Relaxed structures: ScSb

Films of ScSb with (001) faces were cut to different thicknesses. Each has the bulk's composition, and bare surfaces. The in-plane lattice was held at the bulk's, and all atoms relaxed.

The (001) surface of ScSb (Fm-3m), 5.9 Å film, relaxed in PBE (VASP):
4
Lattice="4.1652 0 0 0 4.1652 0 0 0 15.9452" pbc="T T F"
Sb 0 0 6.307
Sc 2.083 2.083 6.716
Sc 0 0 9.229
Sb 2.083 2.083 9.638
